Orthorhombic DyWO4 from first principles

This crystal was derived from YWO4 (Cmmm) by replacing Y by Dy.

How was it computed?
Our DFT code relaxed the cell in PBEsol, with our DFT code's soft PAW datasets, plane waves to 420 eV, Gaussian smearing of 0.1 eV. A copy was also relaxed with the machine-learned potential PET-OMat-S and r2SCAN (our DFT code).

Computing times, on virtual CPUs of a shared AMD EPYC server
Method | k-points | One run
PBEsol (our DFT code) | 8×8×11 | 93 s on 2 CPUs
r2SCAN (our DFT code) | 8×8×11 | 1.8 min on 2 CPUs
HSE06 (our DFT code) | 7×7×9 | 6.5 min on 16 CPUs
PET-OMat-S | n/a | under 1 s on 1 CPU
One run is the wall time to compute the 6-atom cell from scratch, at fixed geometry with those k-points, plus any analysis of its bands, orbitals and charges, which differs between methods.

Spin-orbit coupling is left out of the properties listed below, though the crystal holds W. PBEsol: Without U the 4f levels lie too near the Fermi level. r2SCAN: Without U the 4f levels lie too near the Fermi level. The density of states is a broadened average over interpolated bands, and can be 20% or more from the value at the Fermi level itself. The spins were started parallel, and another order may lie lower.

Where are the atoms?
data_DyWO4
_symmetry_space_group_name_H-M 'Cmmm'
_symmetry_Int_Tables_number 65
_cell_length_a 6.866
_cell_length_b 6.953
_cell_length_c 3.254
_cell_angle_alpha 90
_cell_angle_beta 90
_cell_angle_gamma 90
loop_
_atom_site_label
_atom_site_fract_x
_atom_site_fract_y
_atom_site_fract_z
O1 0.2253 0 0.5
O2 0 0.3247 0
Dy1 0 0 0
W1 0 0.5 0.5

What does the calculation predict?
Property | PBEsol | PET-OMat-S | r2SCAN
Band gap (eV) | 0.00 | n/a | 0.56
Formation energy (eV/atom) | −2.618 | n/a | −2.814
Spin moment per atom (μB) | 0.67 | n/a | 0.67
Volume per atom (Å³) | 12.95 | 13.57 | 13.07
Density of states at E_F (states/eV per atom) | 1.33 | n/a | n/a

It has no band gap in PBEsol, and the states at the Fermi level are mainly Dy f. r2SCAN-L in the program VASP has no result, as it failed a test of convergence.

What is known of its stability?
At 0 K, PET-OMat-S finds it unstable, with imaginary vibration at the zone centre (down to 48i cm⁻¹).